CaY2Ag2Au (I4mm)

CaY2Ag2Au was derived from CaY2Au3 (P4/mmm) by replacing 66.7% of the Au by Pt in an ordered pattern, then replacing Pt by Ag.

Method
r2SCAN: meta-GGA DFT (our DFT code), gave the structure
HSE06: hybrid DFT (our DFT code), relaxed for itself
PBEsol: plane-wave DFT (our DFT code), relaxed for itself
MACE-MPA-0: machine-learned potential, relaxed for itself

Computing times, on virtual CPUs of a shared AMD EPYC server
Method | k-points | One run
r2SCAN (our DFT code) | 6×6×6 | 2.4 min on 1 CPU
PBEsol (our DFT code) | 6×6×6 | 57 s on 1 CPU
OFR2 (VASP) | 6×6×6 | not given
r2SCAN+D3(BJ)-ATM (our DFT code) | 6×6×6 | 88 s on 4 CPUs
HSE06 (our DFT code) | 6×6×6 | 56 s on 16 CPUs
MACE-MPA-0 | n/a | under 1 s on 1 CPU
One run is the wall time to compute the 12-atom cell from scratch, at fixed geometry with those k-points, plus any analysis of its bands, orbitals and charges, which differs between methods.

HSE06 tends to make a metal's bands too wide and its moments too large, so a GGA is often nearer to measurement. The density of states is a broadened average over interpolated bands, and can be 20% or more from the value at the Fermi level itself.

Properties
Property | r2SCAN | HSE06 | PBEsol | MACE-MPA-0
Formation energy (eV/atom) | −0.526 | −0.504 | −0.507 | −0.515
Volume per atom (Å³) | 23.86 | 24.37 | 23.10 | 24.45
Bulk modulus (GPa) | n/a | n/a | 66 | 51
Density of states within 0.4 eV of E_F (states/eV per atom) | 0.63 | 0.55 | 0.68 | n/a
Highest phonon at Γ (cm⁻¹) | 195 | n/a | 196 | 169

It has no band gap in r2SCAN. It has none in HSE06 either.

Stability
At 0 K, r2SCAN finds no imaginary vibration at the zone centre.

Structure
data_CaY2Ag2Au
_symmetry_space_group_name_H-M 'I4mm'
_symmetry_Int_Tables_number 107
_cell_length_a 5.114
_cell_length_b 5.114
_cell_length_c 21.899
_cell_angle_alpha 90
_cell_angle_beta 90
_cell_angle_gamma 90
loop_
_atom_site_label
_atom_site_fract_x
_atom_site_fract_y
_atom_site_fract_z
Ca1 0 0.5 0.4989
Y1 0 0.5 0.1688
Y2 0 0.5 0.3332
Au1 0 0 0.2518
Ag1 0 0 0.7487
Ag2 0 0 0.0896
Ag3 0 0 0.5902
Ag4 0 0 0.4124
Au2 0 0 0.9057